Relaxed structures: ThNCl

In ThNCl, one Cl atom in 16 was replaced by Se or I. All runs used one cell of 48 atoms, in which the atoms and the lattice relaxed.

ThNCl (P4/nmm), relaxed in r2SCAN:
{"group": "P4/nmm", "origin": 2, "cell": {"a": 4.089, "c": 7.008}, "sites": [["Cl", "2c", 0.25, 0.25, 0.6227], ["N", "2a", 0.25, 0.75, 0], ["Th", "2c", 0.25, 0.25, 0.1646]]}

ThNCl (P4/nmm), relaxed in r2SCAN+D4:
{"group": "P4/nmm", "origin": 2, "cell": {"a": 4.079, "c": 6.965}, "sites": [["Cl", "2c", 0.25, 0.25, 0.6221], ["N", "2a", 0.25, 0.75, 0], ["Th", "2c", 0.25, 0.25, 0.1656]]}

ThNCl (P4/nmm), relaxed in HISS:
{"group": "P4/nmm", "origin": 2, "cell": {"a": 4.081, "c": 6.941}, "sites": [["Cl", "2c", 0.25, 0.25, 0.6202], ["N", "2a", 0.25, 0.75, 0], ["Th", "2c", 0.25, 0.25, 0.1641]]}

Se substituting for Cl in ThNCl (P4/nmm), 1 in 16, spin-polarized, relaxed in r2SCAN:
{"group": "I4mm", "cell": {"a": 11.549, "c": 14.069}, "sites": [["Cl", "2a", 0, 0, 0.6864], ["Cl", "4b", 0, 0.5, 0.1874], ["Cl", "8c", 0.2499, 0.2499, 0.6866], ["Cl", "8d", 0, 0.2508, 0.5639], ["Cl", "8d", 0, 0.2558, 0.0615], ["N", "8c", 0.125, 0.125, 0.8752], ["N", "8c", 0.1256, 0.1256, 0.3775], ["N", "16e", 0.1252, 0.3748, 0.8743], ["Se", "2a", 0, 0, 0.1887], ["Th", "2a", 0, 0, 0.458], ["Th", "2a", 0, 0, 0.9588], ["Th", "4b", 0, 0.5, 0.4567], ["Th", "8c", 0.2496, 0.2496, 0.9579], ["Th", "8d", 0, 0.2475, 0.2914], ["Th", "8d", 0, 0.2501, 0.7923]]}

Se substituting for Cl in ThNCl (P4/nmm), 1 in 16, spin-polarized, relaxed in PBEsol:
{"group": "I4mm", "cell": {"a": 11.422, "c": 13.824}, "sites": [["Cl", "2a", 0, 0, 0.686], ["Cl", "4b", 0, 0.5, 0.1868], ["Cl", "8c", 0.2499, 0.2499, 0.1862], ["Cl", "8d", 0, 0.2508, 0.5643], ["Cl", "8d", 0, 0.2551, 0.0621], ["N", "8c", 0.125, 0.125, 0.875], ["N", "8c", 0.1256, 0.1256, 0.3774], ["N", "16e", 0.1252, 0.3748, 0.8744], ["Se", "2a", 0, 0, 0.1884], ["Th", "2a", 0, 0, 0.4593], ["Th", "2a", 0, 0, 0.96], ["Th", "4b", 0, 0.5, 0.4584], ["Th", "8c", 0.2496, 0.2496, 0.9594], ["Th", "8d", 0, 0.2476, 0.2899], ["Th", "8d", 0, 0.2501, 0.7908]]}

Se substituting for Cl in ThNCl (P4/nmm), 1 in 16, spin-polarized, relaxed in r2SCAN+D4:
{"group": "I4mm", "cell": {"a": 11.523, "c": 13.972}, "sites": [["Cl", "2a", 0, 0, 0.686], ["Cl", "4b", 0, 0.5, 0.1869], ["Cl", "8c", 0.25, 0.25, 0.1862], ["Cl", "8d", 0, 0.2508, 0.5643], ["Cl", "8d", 0, 0.2556, 0.0619], ["N", "8c", 0.125, 0.125, 0.8752], ["N", "8c", 0.1256, 0.1256, 0.3775], ["N", "16e", 0.1252, 0.3748, 0.8743], ["Se", "2a", 0, 0, 0.1886], ["Th", "2a", 0, 0, 0.4585], ["Th", "2a", 0, 0, 0.9593], ["Th", "4b", 0, 0.5, 0.4572], ["Th", "8c", 0.2496, 0.2496, 0.9585], ["Th", "8d", 0, 0.2476, 0.2908], ["Th", "8d", 0, 0.2501, 0.7918]]}

Se substituting for Cl in ThNCl (P4/nmm), 1 in 16, spin-polarized, relaxed in HISS:
{"group": "I4mm", "cell": {"a": 11.526, "c": 13.931}, "sites": [["Cl", "2a", 0, 0, 0.685], ["Cl", "4b", 0, 0.5, 0.186], ["Cl", "8c", 0.2497, 0.2497, 0.1854], ["Cl", "8d", 0, 0.2506, 0.5652], ["Cl", "8d", 0, 0.2554, 0.0628], ["N", "8c", 0.1251, 0.1251, 0.8748], ["N", "8c", 0.1256, 0.1256, 0.3774], ["N", "16e", 0.1251, 0.3749, 0.3745], ["Se", "2a", 0, 0, 0.188], ["Th", "2a", 0, 0, 0.4578], ["Th", "2a", 0, 0, 0.9574], ["Th", "4b", 0, 0.5, 0.4568], ["Th", "8c", 0.2493, 0.2493, 0.9577], ["Th", "8d", 0, 0.2481, 0.2921], ["Th", "8d", 0, 0.25, 0.7924]]}

Se substituting for Cl in ThNCl (P4/nmm), 1 in 16, spin-polarized, relaxed in HSE06:
{"group": "I4mm", "cell": {"a": 11.519, "c": 14.022}, "sites": [["Cl", "2a", 0, 0, 0.6859], ["Cl", "4b", 0, 0.5, 0.1869], ["Cl", "8c", 0.2497, 0.2497, 0.1863], ["Cl", "8d", 0, 0.2506, 0.5643], ["Cl", "8d", 0, 0.2551, 0.0619], ["N", "8c", 0.125, 0.125, 0.8749], ["N", "8c", 0.1256, 0.1256, 0.3774], ["N", "16e", 0.1251, 0.3748, 0.3744], ["Se", "2a", 0, 0, 0.1888], ["Th", "2a", 0, 0, 0.4575], ["Th", "2a", 0, 0, 0.9575], ["Th", "4b", 0, 0.5, 0.4564], ["Th", "8c", 0.2493, 0.2493, 0.9574], ["Th", "8d", 0, 0.2479, 0.2922], ["Th", "8d", 0, 0.25, 0.7927]]}

I substituting for Cl in ThNCl (P4/nmm), 1 in 16, relaxed in r2SCAN:
{"group": "I4mm", "cell": {"a": 11.576, "c": 14.248}, "sites": [["Cl", "2a", 0, 0, 0.6865], ["Cl", "4b", 0, 0.5, 0.1896], ["Cl", "8c", 0.2488, 0.2488, 0.1873], ["Cl", "8d", 0, 0.2514, 0.5637], ["Cl", "8d", 0, 0.2576, 0.0599], ["I", "2a", 0, 0, 0.1797], ["N", "8c", 0.1254, 0.1254, 0.3773], ["N", "8c", 0.1256, 0.1256, 0.8722], ["N", "16e", 0.1244, 0.3749, 0.8759], ["Th", "2a", 0, 0, 0.4579], ["Th", "2a", 0, 0, 0.9489], ["Th", "4b", 0, 0.5, 0.4583], ["Th", "8c", 0.2494, 0.2494, 0.9567], ["Th", "8d", 0, 0.2519, 0.7926], ["Th", "8d", 0, 0.2522, 0.2965]]}

I substituting for Cl in ThNCl (P4/nmm), 1 in 16, relaxed in PBEsol:
{"group": "I4mm", "cell": {"a": 11.457, "c": 13.96}, "sites": [["Cl", "2a", 0, 0, 0.6858], ["Cl", "4b", 0, 0.5, 0.1886], ["Cl", "8c", 0.2488, 0.2488, 0.1866], ["Cl", "8d", 0, 0.2512, 0.5642], ["Cl", "8d", 0, 0.2564, 0.0612], ["I", "2a", 0, 0, 0.1807], ["N", "8c", 0.1255, 0.1255, 0.3771], ["N", "8c", 0.1257, 0.1257, 0.872], ["N", "16e", 0.1243, 0.3748, 0.876], ["Th", "2a", 0, 0, 0.4591], ["Th", "2a", 0, 0, 0.9501], ["Th", "4b", 0, 0.5, 0.46], ["Th", "8c", 0.2493, 0.2493, 0.9582], ["Th", "8d", 0, 0.2519, 0.7909], ["Th", "8d", 0, 0.2523, 0.2947]]}

I substituting for Cl in ThNCl (P4/nmm), 1 in 16, relaxed in r2SCAN+D4:
{"group": "I4mm", "cell": {"a": 11.554, "c": 14.129}, "sites": [["Cl", "2a", 0, 0, 0.686], ["Cl", "4b", 0, 0.5, 0.1889], ["Cl", "8c", 0.2488, 0.2488, 0.1867], ["Cl", "8d", 0, 0.2513, 0.5642], ["Cl", "8d", 0, 0.2574, 0.0607], ["I", "2a", 0, 0, 0.1799], ["N", "8c", 0.1255, 0.1255, 0.3773], ["N", "8c", 0.1257, 0.1257, 0.8721], ["N", "16e", 0.1244, 0.3749, 0.8759], ["Th", "2a", 0, 0, 0.4584], ["Th", "2a", 0, 0, 0.9492], ["Th", "4b", 0, 0.5, 0.4589], ["Th", "8c", 0.2493, 0.2493, 0.9573], ["Th", "8d", 0, 0.2519, 0.7919], ["Th", "8d", 0, 0.2523, 0.2958]]}

I substituting for Cl in ThNCl (P4/nmm), 1 in 16, relaxed in HISS:
{"group": "I4mm", "cell": {"a": 11.554, "c": 14.093}, "sites": [["Cl", "2a", 0, 0, 0.6847], ["Cl", "4b", 0, 0.5, 0.1884], ["Cl", "8c", 0.2485, 0.2485, 0.1859], ["Cl", "8d", 0, 0.2517, 0.5652], ["Cl", "8d", 0, 0.2576, 0.0612], ["I", "2a", 0, 0, 0.1792], ["N", "8c", 0.1254, 0.1254, 0.3776], ["N", "8c", 0.1257, 0.1257, 0.8719], ["N", "16e", 0.1245, 0.3749, 0.8758], ["Th", "2a", 0, 0, 0.458], ["Th", "2a", 0, 0, 0.9481], ["Th", "4b", 0, 0.5, 0.4581], ["Th", "8c", 0.2493, 0.2493, 0.9565], ["Th", "8d", 0, 0.2521, 0.2967], ["Th", "8d", 0, 0.2521, 0.7926]]}

I substituting for Cl in ThNCl (P4/nmm), 1 in 16, relaxed in HSE06:
{"group": "I4mm", "cell": {"a": 11.542, "c": 14.219}, "sites": [["Cl", "2a", 0, 0, 0.6861], ["Cl", "4b", 0, 0.5, 0.1896], ["Cl", "8c", 0.2486, 0.2486, 0.1872], ["Cl", "8d", 0, 0.2515, 0.5639], ["Cl", "8d", 0, 0.2574, 0.0599], ["I", "2a", 0, 0, 0.1794], ["N", "8c", 0.1253, 0.1253, 0.3773], ["N", "8c", 0.1256, 0.1256, 0.8722], ["N", "16e", 0.1245, 0.3749, 0.8759], ["Th", "2a", 0, 0, 0.4574], ["Th", "2a", 0, 0, 0.9485], ["Th", "4b", 0, 0.5, 0.4576], ["Th", "8c", 0.2493, 0.2493, 0.9561], ["Th", "8d", 0, 0.2519, 0.7932], ["Th", "8d", 0, 0.252, 0.297]]}
